Crystal record: Hf2VNbO8 (Pmm2)

Hf2VNbO8 was built from Hf2ZrTiO8 (Pmm2; itself made from HfO2 by substitution) by replacing Ti by Nb, then replacing Zr by V.

Structure relaxed by PBEsol in the program VASP. Also run on that structure: PBE+U (GPAW; U = 3.25 eV on V 3d). Relaxed separately: the machine-learned potential PET-OMat-S.

Computing times, on virtual CPUs of a shared server
Method | k-points | One run
PBEsol (VASP) | 9×9×3 | not given
PBE+U (GPAW) | 9×9×3 | 6 min on 8 CPUs
r2SCAN (VASP) | 9×9×3 | not given
PET-OMat-S | n/a | under 1 s on 1 CPU
One run is the wall time to compute the 12-atom cell from scratch, at fixed geometry with those k-points, plus any analysis of its bands, orbitals and charges, which differs between methods.

A machine-learned potential finds that this structure, once disturbed, distorts and gains at least 47 meV per atom. The spins were started parallel, and another order may lie lower.

{"space_group": "Pmm2 (No. 25)", "abc_angstrom": [3.483, 3.503, 10.13], "angles": [90, 90, 90], "sites": [["O", "1c", 0.5, 0, 0.6581], ["O", "1b", 0, 0.5, 0.6046], ["O", "1b", 0, 0.5, 0.8457], ["O", "1c", 0.5, 0, 0.8999], ["O", "1c", 0.5, 0, 0.1424], ["O", "1b", 0, 0.5, 0.0959], ["O", "1b", 0, 0.5, 0.3506], ["O", "1c", 0.5, 0, 0.3988], ["Nb", "1d", 0.5, 0.5, 0.758], ["V", "1a", 0, 0, 0.0078], ["Hf", "1d", 0.5, 0.5, 0.2408], ["Hf", "1a", 0, 0, 0.4973]]}

Property | PBEsol | PBE+U | PET-OMat-S
Band gap (eV) | 0.00 | 0.18 | n/a
Formation energy (eV/atom) | −3.026 | n/a | n/a
Spin moment per atom (μB) | 0.16 | 0.17 | n/a
Volume per atom (Å³) | 10.30 | n/a | 10.89

It has no band gap in PBEsol, and the states at the Fermi level are mainly V d and Nb d.

At 0 K, PET-OMat-S finds it unstable, with imaginary vibration at the zone centre (down to 126i cm⁻¹).